Relaxed structures: Zr2PdSi2

In Zr2PdSi2, every Zr atom was replaced by Ti, Hf or Ta. Each began in the structure of Zr2PdSi2, and the atoms and the lattice relaxed within its symmetry.

Zr2PdSi2 (Immm), relaxed in mBEEF (VASP):
{"group": "Immm", "cell": {"a": 3.792, "b": 5.368, "c": 8.216}, "sites": [["Pd", "2b", 0, 0.5, 0.5], ["Si", "4g", 0, 0.2798, 0], ["Zr", "4i", 0, 0, 0.2962]]}

Ti2PdSi2 (Immm), relaxed in PBEsol (our DFT code):
{"group": "Immm", "cell": {"a": 3.748, "b": 5.21, "c": 7.523}, "sites": [["Pd", "2b", 0, 0.5, 0.5], ["Si", "4g", 0, 0.2795, 0], ["Ti", "4i", 0, 0, 0.3015]]}

Ti2PdSi2 (Immm), relaxed in mBEEF (VASP):
{"group": "Immm", "cell": {"a": 3.747, "b": 5.19, "c": 7.573}, "sites": [["Pd", "2b", 0, 0.5, 0.5], ["Si", "4g", 0, 0.2792, 0], ["Ti", "4i", 0, 0, 0.3004]]}

Ti2PdSi2 (Immm), relaxed in r2SCAN+SOC (our DFT code):
{"group": "Immm", "cell": {"a": 3.761, "b": 5.234, "c": 7.579}, "sites": [["Pd", "2b", 0, 0.5, 0.5], ["Si", "4g", 0, 0.2798, 0], ["Ti", "4i", 0, 0, 0.3016]]}

Ti2PdSi2 (Immm), relaxed in HSE06 (our DFT code):
{"group": "Immm", "cell": {"a": 3.732, "b": 5.239, "c": 7.566}, "sites": [["Pd", "2b", 0, 0.5, 0.5], ["Si", "4g", 0, 0.2804, 0], ["Ti", "4i", 0, 0, 0.3017]]}

Hf2PdSi2 (Immm), relaxed in mBEEF (VASP):
{"group": "Immm", "cell": {"a": 3.771, "b": 5.321, "c": 8.021}, "sites": [["Hf", "4i", 0, 0, 0.2961], ["Pd", "2b", 0, 0.5, 0.5], ["Si", "4g", 0, 0.2809, 0]]}

Ta2PdSi2 (Immm), relaxed in LDA (GPAW):
{"group": "Immm", "cell": {"a": 3.737, "b": 5.16, "c": 7.567}, "sites": [["Pd", "2b", 0, 0.5, 0.5], ["Si", "4g", 0, 0.2769, 0], ["Ta", "4i", 0, 0, 0.3014]]}

Ta2PdSi2 (Immm), relaxed in mBEEF (VASP):
{"group": "Immm", "cell": {"a": 3.756, "b": 5.15, "c": 7.576}, "sites": [["Pd", "2b", 0, 0.5, 0.5], ["Si", "4g", 0, 0.276, 0], ["Ta", "4i", 0, 0, 0.3014]]}

Ta2PdSi2 (Immm), relaxed in r2SCAN+SOC (our DFT code):
{"group": "Immm", "cell": {"a": 3.77, "b": 5.2, "c": 7.649}, "sites": [["Pd", "2b", 0, 0.5, 0.5], ["Si", "4g", 0, 0.2765, 0], ["Ta", "4i", 0, 0, 0.3015]]}

Ta2PdSi2 (Immm), held on the lattice of Zr2PdSi2, relaxed in r2SCAN (our DFT code):
{"group": "Immm", "cell": {"a": 3.808, "b": 5.406, "c": 8.25}, "sites": [["Pd", "2b", 0, 0.5, 0.5], ["Si", "4g", 0, 0.2788, 0], ["Ta", "4i", 0, 0, 0.3042]]}

Ta2PdSi2 (Immm), held on the lattice of Zr2PdSi2, relaxed in PBEsol (our DFT code):
{"group": "Immm", "cell": {"a": 3.79, "b": 5.366, "c": 8.182}, "sites": [["Pd", "2b", 0, 0.5, 0.5], ["Si", "4g", 0, 0.2782, 0], ["Ta", "4i", 0, 0, 0.3032]]}

Ta2PdSi2 (Immm), held on the lattice of Zr2PdSi2, relaxed in mBEEF (VASP):
{"group": "Immm", "cell": {"a": 3.792, "b": 5.368, "c": 8.216}, "sites": [["Pd", "2b", 0, 0.5, 0.5], ["Si", "4g", 0, 0.2779, 0], ["Ta", "4i", 0, 0, 0.3045]]}

Ta2PdSi2 (Immm), held on the lattice of Zr2PdSi2, relaxed in r2SCAN+SOC (our DFT code):
{"group": "Immm", "cell": {"a": 3.81, "b": 5.405, "c": 8.249}, "sites": [["Pd", "2b", 0, 0.5, 0.5], ["Si", "4g", 0, 0.2786, 0], ["Ta", "4i", 0, 0, 0.3041]]}

Ta2PdSi2 (Immm), held on the lattice of Zr2PdSi2, relaxed in HSE06 (our DFT code):
{"group": "Immm", "cell": {"a": 3.795, "b": 5.403, "c": 8.227}, "sites": [["Pd", "2b", 0, 0.5, 0.5], ["Si", "4g", 0, 0.2783, 0], ["Ta", "4i", 0, 0, 0.3038]]}
